Relaxed structures: HfB2

Films of HfB2 with (11-20) faces were cut to different thicknesses. Each has the bulk's composition, and bare surfaces. The in-plane lattice was held at the bulk's, and all atoms relaxed.

The (11-20) surface of HfB2 (P6/mmm), 4.7 Å film, relaxed in r2SCAN (VASP):
9
Lattice="3.4764 0 0 0 5.4286 0 0 0 16.1263" pbc="T T F"
Hf 0 2.714 6.442
B 1.738 0.864 6.571
B 1.738 4.565 6.571
Hf 0 0 8.063
B 1.738 1.83 8.063
B 1.738 3.598 8.063
B 1.738 0.864 9.555
B 1.738 4.565 9.555
Hf 0 2.714 9.684

The (11-20) surface of HfB2 (P6/mmm), 4.7 Å film, relaxed in PBEsol (VASP):
9
Lattice="3.4473 0 0 0 5.416 0 0 0 16.1263" pbc="T T F"
Hf 0 2.708 6.455
B 1.724 0.862 6.577
B 1.724 4.554 6.577
Hf 0 0 8.063
B 1.724 1.826 8.063
B 1.724 3.59 8.063
B 1.724 0.862 9.55
B 1.724 4.554 9.55
Hf 0 2.708 9.672

The (11-20) surface of HfB2 (P6/mmm), 6.3 Å film, relaxed in r2SCAN (VASP):
12
Lattice="3.4764 0 0 0 5.4286 0 0 0 17.6895" pbc="T T F"
Hf 0 2.714 6.422
B 1.738 0.876 6.561
B 1.738 4.553 6.561
Hf 0 0 8.004
B 1.738 1.822 8.042
B 1.738 3.607 8.042
B 1.738 0.892 9.647
B 1.738 4.536 9.647
Hf 0 2.714 9.686
B 1.738 1.839 11.129
B 1.738 3.59 11.129
Hf 0 0 11.268

The (11-20) surface of HfB2 (P6/mmm), 7.8 Å film, relaxed in r2SCAN (VASP):
15
Lattice="3.4764 0 0 0 5.4286 0 0 0 19.2527" pbc="T T F"
Hf 0 2.714 6.42
B 1.738 0.869 6.549
B 1.738 4.559 6.549
Hf 0 0 7.992
B 1.738 1.82 8.037
B 1.738 3.609 8.037
B 1.738 0.905 9.626
Hf 0 2.714 9.626
B 1.738 4.524 9.626
B 1.738 1.82 11.216
B 1.738 3.609 11.216
Hf 0 0 11.261
B 1.738 0.869 12.704
B 1.738 4.559 12.704
Hf 0 2.714 12.833

The (11-20) surface of HfB2 (P6/mmm), 9.4 Å film, relaxed in r2SCAN (VASP):
18
Lattice="3.4764 0 0 0 5.4286 0 0 0 20.8158" pbc="T T F"
Hf 0 2.714 6.428
B 1.738 0.865 6.545
B 1.738 4.564 6.545
Hf 0 0 7.998
B 1.738 1.822 8.028
B 1.738 3.607 8.028
B 1.738 0.908 9.624
Hf 0 2.714 9.615
B 1.738 4.521 9.624
Hf 0 0 11.2
B 1.738 1.806 11.192
B 1.738 3.622 11.192
B 1.738 0.893 12.788
Hf 0 2.714 12.818
B 1.738 4.536 12.788
B 1.738 1.85 14.271
B 1.738 3.579 14.271
Hf 0 0 14.387
